Relaxed structures: Sr2Ag4In3Al

One point defect at a time was put into Sr2Ag4In3Al: Sr vacancy; In-on-Ag antisite (site 1 of 3); Ag interstitial. The perfect cell has 30 atoms. Its lattice was held, and the atoms relaxed.

Sr2Ag4In3Al (P-4m2), relaxed in r2SCAN:
{"group": "P-4m2", "cell": {"a": 4.611, "c": 11.559}, "sites": [["Ag", "1a", 0, 0, 0], ["Ag", "1b", 0.5, 0.5, 0], ["Ag", "2g", 0, 0.5, 0.371], ["Al", "1d", 0, 0, 0.5], ["In", "1c", 0.5, 0.5, 0.5], ["In", "2g", 0, 0.5, 0.133], ["Sr", "2g", 0, 0.5, 0.7475]]}

Sr2Ag4In3Al (P-4m2), relaxed in PBEsol:
{"group": "P-4m2", "cell": {"a": 4.554, "c": 11.488}, "sites": [["Ag", "1a", 0, 0, 0], ["Ag", "1b", 0.5, 0.5, 0], ["Ag", "2g", 0, 0.5, 0.3702], ["Al", "1d", 0, 0, 0.5], ["In", "1c", 0.5, 0.5, 0.5], ["In", "2g", 0, 0.5, 0.134], ["Sr", "2g", 0, 0.5, 0.7476]]}

A neutral Sr vacancy in Sr2Ag4In3Al (P-4m2), 30-atom cell, relaxed in r2SCAN:
29
Lattice="4.611 4.611 0 -4.611 9.222 0 0 0 11.5589" pbc="T T T"
Ag 2.17 2.562 0.019
Ag 4.337 4.734 0.024
Ag -2.104 6.561 0.026
Ag 0.355 9.02 0.044
In -2.287 9.19 1.111
In -1.94 4.251 1.814
In 2.174 4.715 1.848
Sr 0.022 11.484 2.725
Sr -0.087 7.002 3.058
Ag -2.395 9.281 3.917
Ag 2.364 4.504 4.513
Ag 2.187 9.379 4.461
Al -0.013 4.539 5.732
In 2.423 6.947 5.673
Al -0.164 9.362 5.743
In -2.489 7.174 5.754
Al -4.525 9.208 5.787
In -2.253 11.338 5.773
Ag -0.044 6.975 7.017
Ag 0.059 2.26 7.255
Ag -0.035 11.536 7.496
Sr 2.313 4.59 8.53
Sr -2.328 4.657 8.463
Sr -2.338 9.242 8.804
In 0.033 6.902 9.783
In -0.113 2.403 9.984
In 0.037 11.478 10.31
Ag 0.093 4.697 11.522
Ag 2.217 6.816 11.542

A neutral Sr vacancy in Sr2Ag4In3Al (P-4m2), 30-atom cell, relaxed in PBEsol:
29
Lattice="4.5544 4.5544 0 -4.5544 9.1088 0 0 0 11.4883" pbc="T T T"
Ag 2.143 2.532 0.001
Ag 4.28 4.672 0.012
Ag -2.075 6.47 0.06
Ag 0.364 8.91 0.081
In -2.265 9.084 1.114
In -1.866 4.159 1.806
In 2.147 4.65 1.831
Sr 0.027 11.337 2.698
Sr -0.087 6.923 3.022
Ag -2.365 9.166 3.898
Ag 2.162 9.265 4.399
Ag 2.32 4.461 4.47
Al -0.027 4.52 5.704
In 2.35 6.873 5.655
In -2.45 7.071 5.721
Al -4.484 9.09 5.746
Al -0.144 9.236 5.711
In -2.217 11.21 5.737
Ag -0.059 6.904 7.026
Ag 0.046 2.245 7.193
Ag -0.029 11.393 7.46
Sr -2.297 4.601 8.433
Sr 2.278 4.535 8.477
Sr -2.315 9.135 8.743
In 0.019 6.836 9.744
In -0.109 2.362 9.895
In 0.047 11.328 10.24
Ag 0.105 4.63 11.426
Ag 2.197 6.721 11.457

A neutral In-on-Ag antisite (site 1 of 3) in Sr2Ag4In3Al (P-4m2), 30-atom cell, relaxed in r2SCAN:
{"group": "C222", "cell": {"a": 6.521, "b": 19.563, "c": 11.559}, "sites": [["Ag", "2b", 0, 0.5, 0], ["Ag", "4g", 0, 0.1625, 0], ["Ag", "4g", 0, 0.3357, 0], ["Ag", "4k", 0.25, 0.25, 0.3648], ["Ag", "8l", 0.2494, 0.0851, 0.6224], ["Al", "2d", 0, 0, 0.5], ["Al", "4h", 0, 0.3302, 0.5], ["In", "2a", 0, 0, 0], ["In", "2c", 0, 0.5, 0.5], ["In", "4h", 0, 0.1709, 0.5], ["In", "4k", 0.25, 0.25, 0.1268], ["In", "8l", 0.2385, 0.4155, 0.8579], ["Sr", "4k", 0.25, 0.25, 0.7509], ["Sr", "8l", 0.2458, 0.0837, 0.2566]]}

A neutral In-on-Ag antisite (site 1 of 3) in Sr2Ag4In3Al (P-4m2), 30-atom cell, relaxed in PBEsol:
{"group": "C222", "cell": {"a": 6.441, "b": 19.323, "c": 11.488}, "sites": [["Ag", "2b", 0, 0.5, 0], ["Ag", "4g", 0, 0.1641, 0], ["Ag", "4g", 0, 0.3338, 0], ["Ag", "4k", 0.25, 0.25, 0.3667], ["Ag", "8l", 0.2497, 0.0845, 0.6246], ["Al", "2d", 0, 0, 0.5], ["Al", "4h", 0, 0.3313, 0.5], ["In", "2a", 0, 0, 0], ["In", "2c", 0, 0.5, 0.5], ["In", "4h", 0, 0.1694, 0.5], ["In", "4k", 0.25, 0.25, 0.1308], ["In", "8l", 0.2379, 0.4145, 0.8587], ["Sr", "4k", 0.25, 0.25, 0.7491], ["Sr", "8l", 0.2456, 0.0833, 0.256]]}

A neutral Ag interstitial in Sr2Ag4In3Al (P-4m2), 30-atom cell, relaxed in r2SCAN (doubtful: the result may have an error that comes from the set-up or the analysis):
31
Lattice="4.611 4.611 0 -4.611 9.222 0 0 0 11.5589" pbc="T T T"
Ag -2.389 11.413 0.065
Ag 0.032 13.584 0.066
Ag -0.124 6.642 0.873
In 2.16 4.693 1.371
In -2.082 8.926 1.374
In -2.187 4.582 1.618
Sr 0.058 2.135 2.774
Sr -0.03 11.431 2.78
Sr 0.074 6.849 3.616
Ag 2.377 4.463 4.127
Ag -2.337 9.117 4.129
Ag 2.354 9.101 4.408
In -2.308 11.398 5.624
Al 0.012 13.689 5.67
Al 0.111 4.275 5.756
In 2.53 6.687 5.781
In -2.504 6.881 5.754
Al -0.075 9.291 5.776
Ag 0.003 6.769 6.937
Ag 0.141 2.055 7.278
Ag -0.133 11.483 7.263
Sr 2.304 9.073 8.435
Sr 2.251 4.44 8.579
Sr -2.328 9.021 8.574
In -0.026 6.747 9.672
In 0.013 1.927 9.944
In -0.221 11.388 9.93
Ag -0.051 4.247 11.252
Ag -2.519 6.717 11.252
Ag 2.353 7.011 11.343
Ag 0.235 9.126 11.352

A neutral Ag interstitial in Sr2Ag4In3Al (P-4m2), 30-atom cell, relaxed in PBEsol (doubtful: the result may have an error that comes from the set-up or the analysis):
31
Lattice="4.5544 4.5544 0 -4.5544 9.1088 0 0 0 11.4883" pbc="T T T"
Ag -2.356 11.265 0.094
Ag 0.026 13.431 0.096
Ag -0.102 6.579 0.885
In 2.112 4.644 1.371
In -2.044 8.795 1.374
In -2.169 4.515 1.603
Sr 0.055 2.109 2.76
Sr -0.031 11.286 2.763
Sr 0.06 6.752 3.605
Ag 2.345 4.41 4.093
Ag -2.314 8.996 4.094
Ag 2.317 8.985 4.36
In -2.275 11.255 5.582
Al 0.01 13.52 5.632
Al 0.102 4.235 5.725
In 2.487 6.61 5.745
In -2.465 6.788 5.725
Al -0.072 9.161 5.742
Ag 0.003 6.688 6.917
Ag 0.143 2.03 7.233
Ag -0.131 11.344 7.226
Sr 2.274 8.961 8.385
Sr 2.218 4.399 8.519
Sr -2.284 8.906 8.516
In -0.025 6.663 9.619
In 0.046 1.891 9.873
In -0.232 11.287 9.868
Ag -0.062 4.206 11.167
Ag -2.476 6.622 11.169
Ag 2.339 6.915 11.251
Ag 0.226 9.026 11.256
